Computed properties of Cd4AgAl3 (P4/mmm)

This crystal was modelled from Mg4AgSn3 (P4/mmm) by replacing Sn by Al, then replacing Mg by Cd.

r2SCAN: meta-GGA DFT, gave the structure
HSE06: hybrid DFT, relaxed for itself
PBEsol: plane-wave DFT, relaxed for itself
PET-MAD-S 1.6: machine-learned potential, relaxed for itself

Computing times, on virtual CPUs of a shared AMD EPYC server
Method | k-points | One run
r2SCAN | 13×13×2 | 57 s on 1 CPU
PBEsol | 13×13×2 | 39 s on 1 CPU
r2SCAN+SOC | 13×13×2 | 65 s on 6 CPUs
HSE06 | 11×11×2 | 40 s on 6 CPUs
HSEsol+SOC | 11×11×2 | 2.5 min on 16 CPUs
PET-MAD-S 1.6 | n/a | under 1 s on 1 CPU
One run is the wall time to compute the 8-atom cell from scratch, at fixed geometry with those k-points, plus any analysis of its bands, orbitals and charges, which differs between methods.

A machine-learned potential finds that this structure, once disturbed, distorts and gains at least 15 meV per atom. r2SCAN: This metal's shear constants change too much with the k-mesh or smearing to give. HSE06 tends to make a metal's bands too wide and its moments too large, so a GGA is often nearer to measurement. The density of states is a broadened average over interpolated bands, and can be 20% or more from the value at the Fermi level itself.

Property | Method and value
Formation energy (eV/atom) | r2SCAN gives 0.130, HSE06 gives 0.104, PBEsol gives 0.089, PET-MAD-S 1.6 gives 0.098
Volume per atom (Å³) | r2SCAN gives 19.22, HSE06 gives 19.69, PBEsol gives 18.84, PET-MAD-S 1.6 gives 19.00
Bulk modulus (GPa) | r2SCAN gives 71, PBEsol gives 73, PET-MAD-S 1.6 gives 73
Density of states at E_F (states/eV per atom) | r2SCAN gives 0.33, HSE06 gives 0.31, PBEsol gives 0.36
Highest phonon at Γ (cm⁻¹) | HSE06 gives 206, PET-MAD-S 1.6 gives 221

It has no band gap in r2SCAN. It has none in HSE06 or HSEsol+SOC either.

At 0 K, PET-MAD-S 1.6 finds no imaginary vibration in a supercell of 32 atoms. In r2SCAN it is unstable against its elements.

The crystal is tetragonal, P4/mmm (No. 123), with a = 2.983 Å, c = 17.279 Å. Its sites are Cd 2g (0, 0, 0.1225), 2g (0, 0, 0.3738); Ag 1c (1/2, 1/2, 0); Al 1d (1/2, 1/2, 1/2), 2h (1/2, 1/2, 0.2472).